Relaxed structures: Co4C2AsCl

Hydrostatic pressure was applied to Co4C2AsCl. The atoms and the lattice relaxed at each pressure.

Co4C2AsCl (P-6m2), unstable to distortion according to a learned potential, relaxed in PBEsol (VASP):
{"group": "P-6m2", "cell": {"a": 2.984, "c": 10.969}, "sites": [["As", "1d", "1/3", "2/3", 0.5], ["C", "2g", 0, 0, 0.2507], ["Cl", "1e", "2/3", "1/3", 0], ["Co", "2h", "1/3", "2/3", 0.1773], ["Co", "2i", "2/3", "1/3", 0.3405]]}

Co4C2AsCl (P-6m2), at 2 GPa, relaxed in r2SCAN (VASP):
{"group": "P-6m2", "cell": {"a": 3.002, "c": 10.934}, "sites": [["As", "1d", "1/3", "2/3", 0.5], ["C", "2g", 0, 0, 0.251], ["Cl", "1e", "2/3", "1/3", 0], ["Co", "2h", "1/3", "2/3", 0.1783], ["Co", "2i", "2/3", "1/3", 0.3439]]}

Co4C2AsCl (P-6m2), at 2 GPa, relaxed in PBEsol (VASP):
{"group": "P-6m2", "cell": {"a": 2.974, "c": 10.926}, "sites": [["As", "1d", "1/3", "2/3", 0.5], ["C", "2g", 0, 0, 0.2504], ["Cl", "1e", "2/3", "1/3", 0], ["Co", "2h", "1/3", "2/3", 0.1766], ["Co", "2i", "2/3", "1/3", 0.3407]]}

Co4C2AsCl (P-6m2), at 4 GPa, relaxed in r2SCAN (VASP):
{"group": "P-6m2", "cell": {"a": 2.992, "c": 10.896}, "sites": [["As", "1d", "1/3", "2/3", 0.5], ["C", "2g", 0, 0, 0.2507], ["Cl", "1e", "2/3", "1/3", 0], ["Co", "2h", "1/3", "2/3", 0.1776], ["Co", "2i", "2/3", "1/3", 0.3439]]}

Co4C2AsCl (P-6m2), at 4 GPa, relaxed in PBEsol (VASP):
{"group": "P-6m2", "cell": {"a": 2.965, "c": 10.887}, "sites": [["As", "1d", "1/3", "2/3", 0.5], ["C", "2g", 0, 0, 0.2502], ["Cl", "1e", "2/3", "1/3", 0], ["Co", "2h", "1/3", "2/3", 0.176], ["Co", "2i", "2/3", "1/3", 0.3408]]}

Co4C2AsCl (P-6m2), at 8 GPa, relaxed in r2SCAN (VASP):
{"group": "P-6m2", "cell": {"a": 2.974, "c": 10.825}, "sites": [["As", "1d", "1/3", "2/3", 0.5], ["C", "2g", 0, 0, 0.2502], ["Cl", "1e", "2/3", "1/3", 0], ["Co", "2h", "1/3", "2/3", 0.1764], ["Co", "2i", "2/3", "1/3", 0.3439]]}

Co4C2AsCl (P-6m2), at 8 GPa, relaxed in PBEsol (VASP):
{"group": "P-6m2", "cell": {"a": 2.948, "c": 10.815}, "sites": [["As", "1d", "1/3", "2/3", 0.5], ["C", "2g", 0, 0, 0.2497], ["Cl", "1e", "2/3", "1/3", 0], ["Co", "2h", "1/3", "2/3", 0.1749], ["Co", "2i", "2/3", "1/3", 0.341]]}
